Trigonal Cd4HgTe5 from first principles

Cd4HgTe5 was derived from Cd4HgS5 (P3m1; itself made from Cd4HgSe5 by substitution) by rearranging the Cd and Hg atoms into a pattern of space group P3m1, then replacing S by Te.

How was it computed?
VASP relaxed the cell in PBEsol, with PBE PAW potentials (Cd, Te, Hg), a 450 eV cutoff, Gaussian smearing of 0.02 eV. That geometry also served for the hybrid HSE06@PBE (GPAW).

Computing times, on virtual CPUs of a shared server
Method | k-points | One run
PBEsol (VASP) | 5×5×1 | not given
GLLB-SC (GPAW) | 5×5×1 | 1.7 min on 8 CPUs
HSE06@PBE (GPAW) | 3×3×1 | 3.5 min on 8 CPUs
One run is the wall time to compute the 20-atom cell from scratch, at fixed geometry with those k-points, plus any analysis of its bands, orbitals and charges, which differs between methods.

Spin-orbit coupling is left out of the properties listed below, though the crystal holds Hg and Te.

Where are the atoms?
The crystal is trigonal (P3m1). Its primitive cell in fractional coordinates:
a, b, c = 4.594, 4.594, 37.594 Å; α, β, γ = 90°, 90°, 120°
Te 0 0 0.0266
Te 0 0 0.2263
Te 0 0 0.4261
Te 0 0 0.626
Te 0 0 0.8258
Te 0.3333 0.6667 0.1265
Te 0.3333 0.6667 0.3262
Te 0.3333 0.6667 0.526
Te 0.3333 0.6667 0.7259
Te 0.3333 0.6667 0.9263
Cd 0 0 0.1016
Cd 0 0 0.3012
Cd 0 0 0.501
Cd 0 0 0.7009
Cd 0.3333 0.6667 0.2014
Cd 0.3333 0.6667 0.4011
Cd 0.3333 0.6667 0.6009
Cd 0.3333 0.6667 0.8008
Hg 0 0 0.9009
Hg 0.3333 0.6667 0.0013

What does the calculation predict?
Method | Band gap (eV) | Formation energy (eV/atom) | Volume per atom (Å³)
PBEsol | 0.13 | −0.322 | 34.35
HSE06@PBE | 0.89 | n/a | n/a

The PBEsol gap is so narrow that the bands may be crossed or inverted. The machine-learned potential PET-MAD-S 1.6 disagrees on the formation energy, giving −0.507 eV/atom. mBJ in the program VASP has no result, as it failed a test of convergence.

What is known of its stability?
At 0 K, the machine-learned potential PET-MAD-S 1.6 finds no imaginary vibration in a supercell of 80 atoms.